RbCoW2O8 (C2/m)

The starting structure is that of CsVMo2O8 (C2/m), with V replaced by Co, Mo replaced by W, and Cs replaced by Rb.

VASP relaxed the atoms and the lattice in PBE+U, with PBE PAW potentials (O, Co, Rb_sv, W_sv), a 520 eV cutoff, Gaussian smearing of 0.05 eV, U = 3.32 eV on Co d, U = 6.2 eV on W d and 5×5×3 k-points along the computed cell's own vectors. r2SCAN was run once at that geometry, with no U, from the same starting spins. The spins are collinear and spin–orbit coupling is left out, so no moment has an orbital part. An atom's moment is the part within a sphere round it, so the atoms' moments needn't add up to the cell's. In a test, such moments on V to Ni lay typically 0.2 to 0.4 μB from measured ordered moments. In a test, a search of spin orders like the one below ended with antiparallel spins for three in four known antiferromagnets, and with parallel ones for seven in eight ferromagnets.

Computing times, on virtual CPUs of a shared Intel Xeon server
Method | k-points | Work | Runs | Total CPU time
PBE+U (VASP) | 5×5×3 | 1 cell of 12 atoms, relaxed | 28 | 13 h
r2SCAN (VASP) | 5×5×3 | 1 cell of 12 atoms, fixed geometry | 1 | 37 min
A total includes any relaxation, mostly from another method's geometry, and further runs for band edges, spin states, other properties or references, whose cells and meshes can differ.

The PBE+U formation energy is against the pure elements, each relaxed by the same method but with no U on Co or W. It includes the fitted corrections of Wang et al. (2021) that the Materials Project uses: −0.687 eV for each O, −1.638 eV for each Co and −4.438 eV for each W. In a test on known compounds, such values lay typically 0.05 eV per atom from measured enthalpies, and over 0.18 in one case of ten. It doesn't show whether the crystal is stable against other compounds.

Property | Method and value
Net spin moment of the 12-atom cell | PBE+U gives 4.00 μB, r2SCAN gives 4.00 μB
Formation energy | PBE+U gives −1.945 eV/atom
Volume | PBE+U gives 18.77 Å³ per atom

In PBE+U the state given has parallel spins, and a gap at the computed k-points. Its spins started with sizes of 4 μB on Co and 0.6 μB on W. The crystal was first relaxed from a start with parallel spins, and two other patterns of signs were then tried at that geometry. The first state was taken further. The nearest other had antiparallel spins that cancel, and lay within 1 meV per atom of Co of it, above or below. So small a difference leaves the true order open. The same was done from low starting moments on Co, which ended 18 meV per atom higher, with no moment on Co. While the symmetry was kept, the lowest of these states had partly filled d levels and no gap. So it was relaxed again with no symmetry, which lets the d orbitals fill otherwise. That lowered it by 34 meV per atom, and gave the structure and values here. The orders weren't compared again. Any distortions of under 0.02 Å were then averaged out.

The crystal is monoclinic, C2/m (No. 12), with a = 9.989 Å, b = 5.802 Å, c = 7.776 Å, β = 91.5°. These and the sites are of the conventional cell, and the computed one has 12 atoms.

Element | Site | Position | Spin moment in PBE+U (μB) | Spin moment in r2SCAN (μB)
O | 4i | 0.1603, 0, 0.0513 | 0.02 | 0.02
O | 4i | 0.3545, 0, 0.3370 | 0.14 | 0.16
O | 8j | 0.0924, 0.2587, 0.3567 | 0.08 | 0.09
Co | 2d | 0, 1/2, 1/2 | 3.18 | 3.12
Rb | 2b | 0, 1/2, 0 | 0.00 | 0.00
W | 4i | 0.1734, 0, 0.2797 | 0.06 | 0.04